Hf2Nb4B4C (C2)

This crystal was built from Hf2Nb4C5 (C2; itself made from Nb6C5 by substitution) by replacing 80% of the C by B in an ordered pattern.

Method
The geometry is from PBE (VASP, 520 eV cutoff) under symmetry constraints. Values from the machine-learned potential PET-OMat-S follow a separate relaxation.

Computing times, on virtual CPUs of a shared server
Method | k-points | One run
PBE (VASP) | 7×7×6 | 2.5 min on 4 CPUs
PET-OMat-S | n/a | under 1 s on 1 CPU
One run is the wall time to compute the 11-atom cell from scratch, at fixed geometry with those k-points, plus any analysis of its bands, orbitals and charges, which differs between methods.

The density of states is a broadened average over interpolated bands, and can be 20% or more from the value at the Fermi level itself. The formation energy's elemental references include diamond-cubic C.

Properties
Method | Formation energy (eV/atom) | Volume per atom (Å³) | Bulk modulus (GPa) | Density of states within 0.4 eV of E_F (states/eV per atom)
PBE | −0.589 | 13.57 | n/a | 0.36
PET-OMat-S | −0.582 | 13.65 | 196 | n/a

It has no band gap in PBE, and the states at the Fermi level are mainly Nb d and Hf d.

Stability
At 0 K, PET-OMat-S finds no imaginary vibration at the zone centre. Its PBE energy of mixing from Hf2Nb4C5 and Hf2Nb4B5 in the C2 structure is −15 meV/atom.

Structure
The crystal is monoclinic (C2). Its primitive cell in POSCAR format:
Hf2Nb4B4C
1.0
2.8418 -4.9104 -0.0149
2.8418 4.9104 -0.0149
-1.937 0 5.3568
C B Nb Hf
1 4 4 2
Direct
0.4948 0.5052 0.5
0.6662 0.3338 0
0.3398 0.6602 0
0.8384 0.1616 0.5
0.1679 0.8321 0.5
0.2662 0.2658 0.7322
0.7342 0.7338 0.2678
0.5733 0.9128 0.7449
0.0872 0.4267 0.2551
0.4186 0.0866 0.25
0.9134 0.5814 0.75